Crystal record: Mg2LiIr3In2 (P-4m2)

This crystal was modelled from MgAg2In (Fm-3m) by replacing Ag by Ni, then replacing 25% of the Ni by Li in an ordered pattern, then replacing Ni by Ir.

GPAW relaxed the cell in PBE, with GPAW's PBE PAW data sets, plane waves to 600 eV, Gaussian smearing of 0.1 eV. A copy was also relaxed with the machine-learned potential MACE-MPA-0.

Computing times, on virtual CPUs of a shared server
Method | k-points | One run
PBE (GPAW) | 9×9×6 | 96 s on 6 CPUs
r2SCAN+rVV10 (VASP) | 9×9×6 | not given
MACE-MPA-0 | n/a | under 1 s on 1 CPU
One run is the wall time to compute the 8-atom cell from scratch, at fixed geometry with those k-points, plus any analysis of its bands, orbitals and charges, which differs between methods.

The density of states is a broadened average over interpolated bands, and can be 20% or more from the value at the Fermi level itself.

{"space_group": "P-4m2 (No. 115)", "abc_angstrom": [4.541, 4.541, 6.332], "angles": [90, 90, 90], "sites": [["Mg", "2g", 0.5, 0, 0.2571], ["Li", "1b", 0.5, 0.5, 0], ["Ir", "1d", 0, 0, 0.5], ["Ir", "1c", 0.5, 0.5, 0.5], ["Ir", "1a", 0, 0, 0], ["In", "2g", 0, 0.5, 0.2489]]}

At 0 K, MACE-MPA-0 finds no imaginary vibration in a supercell of 64 atoms.

Formation energy (eV/atom): PBE gives −0.304, MACE-MPA-0 gives −0.306
Volume per atom (Å³): PBE gives 16.32, MACE-MPA-0 gives 16.42
Bulk modulus (GPa): MACE-MPA-0 gives 124
Density of states at E_F (states/eV per atom): PBE gives 0.26

It has no band gap in PBE, and the states at the Fermi level are mainly Ir d.